Relaxed structures: Sc2RuNi

In Sc2RuNi, one Sc atom in 16 was replaced by Mg, Zr or Lu. All runs used one cell of 32 atoms, in which the atoms and the lattice relaxed.

Sc2RuNi (Fm-3m), relaxed in r2SCAN+SOC:
{"group": "Fm-3m", "cell": {"a": 6.337}, "sites": [["Ni", "4a", 0, 0, 0], ["Ru", "4b", 0, 0, 0.5], ["Sc", "8c", 0.25, 0.25, 0.25]]}

Mg substituting for Sc in Sc2RuNi (Fm-3m), 1 in 16, relaxed in r2SCAN:
{"group": "F-43m", "cell": {"a": 12.644}, "sites": [["Mg", "4a", 0, 0, 0], ["Ni", "16e", 0.1247, 0.1247, 0.6247], ["Ni", "16e", 0.1253, 0.1253, 0.1253], ["Ru", "16e", 0.1246, 0.1246, 0.3754], ["Ru", "16e", 0.1259, 0.1259, 0.8741], ["Sc", "4b", 0, 0, 0.5], ["Sc", "4c", 0.25, 0.25, 0.25], ["Sc", "4d", 0.25, 0.25, 0.75], ["Sc", "24f", 0, 0, 0.2468], ["Sc", "24g", 0.0006, 0.25, 0.75]]}

Mg substituting for Sc in Sc2RuNi (Fm-3m), 1 in 16, relaxed in PBEsol:
{"group": "F-43m", "cell": {"a": 12.546}, "sites": [["Mg", "4a", 0, 0, 0], ["Ni", "16e", 0.1246, 0.1246, 0.6246], ["Ni", "16e", 0.1254, 0.1254, 0.1254], ["Ru", "16e", 0.1246, 0.1246, 0.3754], ["Ru", "16e", 0.1261, 0.1261, 0.8739], ["Sc", "4b", 0, 0, 0.5], ["Sc", "4c", 0.25, 0.25, 0.25], ["Sc", "4d", 0.25, 0.25, 0.75], ["Sc", "24f", 0, 0, 0.2469], ["Sc", "24g", 0.0006, 0.25, 0.75]]}

Mg substituting for Sc in Sc2RuNi (Fm-3m), 1 in 16, relaxed in r2SCAN+SOC:
{"group": "F-43m", "cell": {"a": 12.645}, "sites": [["Mg", "4a", 0, 0, 0], ["Ni", "16e", 0.1247, 0.1247, 0.6247], ["Ni", "16e", 0.1253, 0.1253, 0.1253], ["Ru", "16e", 0.1246, 0.1246, 0.3754], ["Ru", "16e", 0.1258, 0.1258, 0.8742], ["Sc", "4b", 0, 0, 0.5], ["Sc", "4c", 0.25, 0.25, 0.25], ["Sc", "4d", 0.25, 0.25, 0.75], ["Sc", "24f", 0, 0, 0.2468], ["Sc", "24g", 0.0006, 0.25, 0.75]]}

Zr substituting for Sc in Sc2RuNi (Fm-3m), 1 in 16, relaxed in r2SCAN:
{"group": "F-43m", "cell": {"a": 12.693}, "sites": [["Ni", "16e", 0.1245, 0.1245, 0.1245], ["Ni", "16e", 0.1255, 0.1255, 0.6255], ["Ru", "16e", 0.1241, 0.1241, 0.8759], ["Ru", "16e", 0.1252, 0.1252, 0.3748], ["Sc", "4b", 0, 0, 0.5], ["Sc", "4c", 0.25, 0.25, 0.25], ["Sc", "4d", 0.25, 0.25, 0.75], ["Sc", "24f", 0, 0, 0.2518], ["Sc", "24g", 0.0004, 0.25, 0.25], ["Zr", "4a", 0, 0, 0]]}

Zr substituting for Sc in Sc2RuNi (Fm-3m), 1 in 16, relaxed in PBEsol:
{"group": "F-43m", "cell": {"a": 12.592}, "sites": [["Ni", "16e", 0.1246, 0.1246, 0.1246], ["Ni", "16e", 0.1256, 0.1256, 0.6256], ["Ru", "16e", 0.1241, 0.1241, 0.8759], ["Ru", "16e", 0.1252, 0.1252, 0.3748], ["Sc", "4b", 0, 0, 0.5], ["Sc", "4c", 0.25, 0.25, 0.25], ["Sc", "4d", 0.25, 0.25, 0.75], ["Sc", "24f", 0, 0, 0.2518], ["Sc", "24g", 0.0004, 0.25, 0.25], ["Zr", "4a", 0, 0, 0]]}

Zr substituting for Sc in Sc2RuNi (Fm-3m), 1 in 16, relaxed in r2SCAN+SOC:
{"group": "F-43m", "cell": {"a": 12.694}, "sites": [["Ni", "16e", 0.1245, 0.1245, 0.1245], ["Ni", "16e", 0.1255, 0.1255, 0.6255], ["Ru", "16e", 0.1241, 0.1241, 0.8759], ["Ru", "16e", 0.1252, 0.1252, 0.3748], ["Sc", "4b", 0, 0, 0.5], ["Sc", "4c", 0.25, 0.25, 0.25], ["Sc", "4d", 0.25, 0.25, 0.75], ["Sc", "24f", 0, 0, 0.2518], ["Sc", "24g", 0.0004, 0.25, 0.25], ["Zr", "4a", 0, 0, 0]]}

Lu substituting for Sc in Sc2RuNi (Fm-3m), 1 in 16, relaxed in r2SCAN:
{"group": "F-43m", "cell": {"a": 12.707}, "sites": [["Lu", "4a", 0, 0, 0], ["Ni", "16e", 0.125, 0.125, 0.625], ["Ni", "16e", 0.1266, 0.1266, 0.1266], ["Ru", "16e", 0.125, 0.125, 0.375], ["Ru", "16e", 0.1265, 0.1265, 0.8735], ["Sc", "4b", 0, 0, 0.5], ["Sc", "4c", 0.25, 0.25, 0.25], ["Sc", "4d", 0.25, 0.25, 0.75], ["Sc", "24f", 0, 0, 0.2514], ["Sc", "24g", 0, 0.25, 0.75]]}

Lu substituting for Sc in Sc2RuNi (Fm-3m), 1 in 16, relaxed in PBEsol:
{"group": "F-43m", "cell": {"a": 12.605}, "sites": [["Lu", "4a", 0, 0, 0], ["Ni", "16e", 0.125, 0.125, 0.625], ["Ni", "16e", 0.1267, 0.1267, 0.1267], ["Ru", "16e", 0.125, 0.125, 0.375], ["Ru", "16e", 0.1265, 0.1265, 0.8735], ["Sc", "4b", 0, 0, 0.5], ["Sc", "4c", 0.25, 0.25, 0.25], ["Sc", "4d", 0.25, 0.25, 0.75], ["Sc", "24f", 0, 0, 0.2513], ["Sc", "24g", 0.0001, 0.25, 0.75]]}

Lu substituting for Sc in Sc2RuNi (Fm-3m), 1 in 16, relaxed in r2SCAN+SOC:
{"group": "F-43m", "cell": {"a": 12.707}, "sites": [["Lu", "4a", 0, 0, 0], ["Ni", "16e", 0.125, 0.125, 0.625], ["Ni", "16e", 0.1265, 0.1265, 0.1265], ["Ru", "16e", 0.125, 0.125, 0.375], ["Ru", "16e", 0.1264, 0.1264, 0.8736], ["Sc", "4b", 0, 0, 0.5], ["Sc", "4c", 0.25, 0.25, 0.25], ["Sc", "4d", 0.25, 0.25, 0.75], ["Sc", "24f", 0, 0, 0.2513], ["Sc", "24g", 0, 0.25, 0.75]]}
